Relaxed structures: In2Ga2Se3Te

One point defect at a time was put into In2Ga2Se3Te: Se-on-Te antisite; Te interstitial. The perfect cell has 32 atoms. Its lattice was held, and the atoms relaxed.

A neutral Se-on-Te antisite in In2Ga2Se3Te (P3m1), 32-atom cell, relaxed in PBE+D3(BJ) (GPAW):
{"group": "P3m1", "cell": {"a": 7.923, "c": 16.568}, "sites": [["Ga", "1a", 0, 0, 0.6709], ["Ga", "1b", "1/3", "2/3", 0.1606], ["Ga", "3d", 0.3328, 0.1664, 0.1621], ["Ga", "3d", 0.5004, 0.0008, 0.671], ["In", "1a", 0, 0, 0.8292], ["In", "1b", "1/3", "2/3", 0.3179], ["In", "3d", 0.33, 0.165, 0.3199], ["In", "3d", 0.5003, 0.0006, 0.8292], ["Se", "1a", 0, 0, 0.0947], ["Se", "1a", 0, 0, 0.4001], ["Se", "1b", "1/3", "2/3", 0.6048], ["Se", "1b", "1/3", "2/3", 0.9084], ["Se", "3d", 0.3328, 0.1664, 0.6037], ["Se", "3d", 0.3331, 0.1666, 0.909], ["Se", "3d", 0.5004, 0.0008, 0.0949], ["Te", "3d", 0.0015, 0.5007, 0.4146]]}

A neutral Te interstitial in In2Ga2Se3Te (P3m1), 32-atom cell, relaxed in PBE+D3(BJ) (GPAW):
33
Lattice="7.923 0 0 -3.9615 6.8615 0 0 0 16.5684" pbc="T T T"
Se 3.942 6.85 1.313
Se 1.964 3.424 1.378
Se 5.916 3.415 1.414
Se -0.014 6.85 1.378
Ga 1.942 1.121 2.457
Ga 5.952 1.106 2.452
Ga -0.012 4.567 2.477
Ga 3.933 4.601 2.452
In 5.989 0.966 5.04
In 3.831 4.704 5.04
In 1.966 1.135 5.059
In -0.031 4.557 5.072
Te 5.799 3.348 6.469
Te 1.97 3.419 6.643
Te -0.016 6.858 6.643
Te 0.04 0.023 6.777
Te -0.627 4.212 8.956
Se 5.717 0.879 9.862
Se 3.619 4.512 9.862
Se 1.849 1.067 10.027
Ga 5.621 3.245 10.734
Ga 3.776 6.754 11.052
Ga 3.867 0.326 11.38
Ga 2.215 3.186 11.38
Se 0.222 4.702 11.368
In 5.878 3.394 13.412
In 3.884 6.817 13.68
In 3.932 0.127 13.973
In 2.076 3.341 13.973
Se -0.082 4.527 14.926
Se 6.015 1.264 15.051
Se 4.102 4.577 15.051
Se 1.821 1.051 15.202
